Relaxed structures: SnSiGe2

One point defect at a time was put into SnSiGe2: Sn-on-Ge antisite (site 2 of 4); Si-on-Ge antisite (site 4 of 4). The perfect cell has 32 atoms. Its lattice was held, and the atoms relaxed.

SnSiGe2 (P1), relaxed in PBE (GPAW):
32
Lattice="6.9002 -6.2522 0.0056 5.6514 2.0841 7.1381 -8.1491 -2.0841 7.1269" pbc="T T T"
Si 0.029 0 0.052
Ge 0.729 -2.085 1.216
Si 3.124 -2.084 1.726
Ge 3.643 -4.169 2.964
Sn 6.25 -4.167 3.521
Sn -0.65 -2.083 3.515
Ge -0.101 -4.168 5.037
Ge 6.8 -2.084 5.043
Ge -0.101 0 5.037
Sn 2.532 -4.167 5.396
Sn -4.368 -2.083 5.39
Sn 2.532 0.001 5.396
Ge -3.638 -4.169 6.848
Ge 3.262 -6.253 6.854
Ge 10.162 -4.169 6.859
Ge 3.262 -2.085 6.854
Si -1.22 -4.168 7.185
Si 5.68 -2.084 7.19
Si -1.22 0 7.185
Ge -0.52 -6.253 8.349
Ge -0.52 -2.085 8.349
Ge 6.38 -4.169 8.354
Si 1.875 -6.252 8.859
Si 8.775 -4.168 8.864
Si 1.875 -2.084 8.859
Ge 2.394 -4.169 10.097
Ge -4.506 -2.085 10.091
Ge 2.394 -0.001 10.097
Sn -1.899 -2.083 10.648
Sn 5.001 -4.167 10.653
Ge -1.349 0 12.17
Sn 1.283 -4.167 12.528

A neutral Sn-on-Ge antisite (site 2 of 4) in SnSiGe2 (P1), 32-atom cell, relaxed in PBE (GPAW):
32
Lattice="6.9002 -6.2522 0.0056 5.6514 2.0841 7.1381 -8.1491 -2.0841 7.1269" pbc="T T T"
Si 6.938 -6.236 0.057
Ge 0.732 -2.092 1.171
Si 3.111 -2.078 1.718
Ge 3.611 -4.158 2.95
Sn 6.212 -4.075 3.435
Sn -0.672 -2.174 3.427
Ge -0.096 -4.17 5.037
Ge 6.794 -2.083 5.041
Sn -0.099 0.001 5.033
Sn 2.536 -4.165 5.398
Sn -4.363 -2.083 5.395
Sn 2.66 -0.002 5.411
Ge -3.646 -4.175 6.844
Ge 3.23 -6.25 6.877
Ge 10.182 -4.151 6.868
Ge 3.287 -2.102 6.869
Si -1.228 -4.154 7.168
Si 5.697 -2.112 7.189
Si -1.28 -0.002 7.306
Ge -0.516 -6.228 8.321
Ge 6.384 -4.166 8.399
Ge -0.527 -2.104 8.375
Si 1.859 -6.243 8.876
Si 8.782 -4.177 8.867
Si 1.866 -2.091 8.852
Ge 2.397 -4.164 10.101
Ge -4.48 -2.083 10.077
Ge 2.374 -0.019 10.089
Sn 4.999 -4.165 10.68
Sn -1.886 -2.081 10.664
Ge -1.344 0.003 12.174
Sn 1.276 -4.171 12.522

A neutral Si-on-Ge antisite (site 4 of 4) in SnSiGe2 (P1), 32-atom cell, relaxed in PBE (GPAW):
32
Lattice="6.9002 -6.2522 0.0056 5.6514 2.0841 7.1381 -8.1491 -2.0841 7.1269" pbc="T T T"
Si 0.027 0.003 0.045
Ge 0.729 -2.085 1.214
Si 3.126 -2.083 1.725
Ge 3.646 -4.169 2.963
Sn 6.254 -4.171 3.529
Sn -0.655 -2.09 3.512
Ge 6.801 -2.076 5.039
Ge -0.099 -0.012 5.044
Ge -0.094 -4.164 5.05
Sn 2.542 -4.172 5.397
Sn -4.374 -2.08 5.39
Sn 2.538 -0.002 5.389
Ge 3.274 -6.259 6.859
Ge -3.629 -4.159 6.851
Ge 10.159 -4.171 6.859
Ge 3.25 -2.085 6.858
Si -1.206 -4.128 7.208
Si 5.673 -2.087 7.188
Si -1.204 -0.04 7.207
Ge -0.519 -6.244 8.35
Si -0.519 -2.084 8.347
Ge 6.379 -4.177 8.357
Si 1.829 -2.084 8.847
Si 1.877 -6.252 8.858
Si 8.775 -4.169 8.867
Ge 2.379 -4.162 10.093
Ge -4.496 -2.085 10.086
Ge 2.383 -0.008 10.094
Sn -1.878 -2.083 10.614
Sn 4.989 -4.155 10.656
Ge -1.355 -0.001 12.157
Sn 1.287 -4.163 12.534
